Relaxed structures: MoRuN

Hydrostatic pressure was applied to MoRuN. The atoms and the lattice relaxed at each pressure.

MoRuN (I-4m2), unstable to distortion according to a learned potential, relaxed in r2SCAN:
{"group": "I-4m2", "cell": {"a": 4.14, "c": 8.214}, "sites": [["Mo", "4f", 0, 0.5, 0.5013], ["N", "2b", 0, 0, 0.5], ["N", "2d", 0, 0.5, 0.75], ["Ru", "4e", 0, 0, 0.2344]]}

MoRuN (I-4m2), unstable to distortion according to a learned potential, relaxed in PBE:
{"group": "I-4m2", "cell": {"a": 4.153, "c": 8.298}, "sites": [["Mo", "4f", 0, 0.5, 0.5044], ["N", "2b", 0, 0, 0.5], ["N", "2d", 0, 0.5, 0.75], ["Ru", "4e", 0, 0, 0.2365]]}

MoRuN (I-4m2), at 4 GPa, relaxed in r2SCAN:
{"group": "I-4m2", "cell": {"a": 4.128, "c": 8.141}, "sites": [["Mo", "4f", 0, 0.5, 0.001], ["N", "2b", 0, 0, 0.5], ["N", "2d", 0, 0.5, 0.75], ["Ru", "4e", 0, 0, 0.2336]]}

MoRuN (I-4m2), at 4 GPa, relaxed in PBE:
{"group": "I-4m2", "cell": {"a": 4.139, "c": 8.221}, "sites": [["Mo", "4f", 0, 0.5, 0.5019], ["N", "2b", 0, 0, 0.5], ["N", "2d", 0, 0.5, 0.75], ["Ru", "4e", 0, 0, 0.2356]]}

MoRuN (I-4m2), at 8 GPa, relaxed in r2SCAN:
{"group": "I-4m2", "cell": {"a": 4.117, "c": 8.078}, "sites": [["Mo", "4f", 0, 0.5, 0.0029], ["N", "2b", 0, 0, 0.5], ["N", "2d", 0, 0.5, 0.75], ["Ru", "4e", 0, 0, 0.233]]}

MoRuN (I-4m2), at 8 GPa, relaxed in PBE:
{"group": "I-4m2", "cell": {"a": 4.127, "c": 8.152}, "sites": [["Mo", "4f", 0, 0.5, 0.0002], ["N", "2b", 0, 0, 0.5], ["N", "2d", 0, 0.5, 0.75], ["Ru", "4e", 0, 0, 0.2349]]}

MoRuN (I-4m2), at 12 GPa, relaxed in r2SCAN:
{"group": "I-4m2", "cell": {"a": 4.106, "c": 8.023}, "sites": [["Mo", "4f", 0, 0.5, 0.0045], ["N", "2b", 0, 0, 0.5], ["N", "2d", 0, 0.5, 0.75], ["Ru", "4e", 0, 0, 0.2325]]}

MoRuN (I-4m2), at 12 GPa, relaxed in PBE:
{"group": "I-4m2", "cell": {"a": 4.115, "c": 8.092}, "sites": [["Mo", "4f", 0, 0.5, 0.002], ["N", "2b", 0, 0, 0.5], ["N", "2d", 0, 0.5, 0.75], ["Ru", "4e", 0, 0, 0.2343]]}
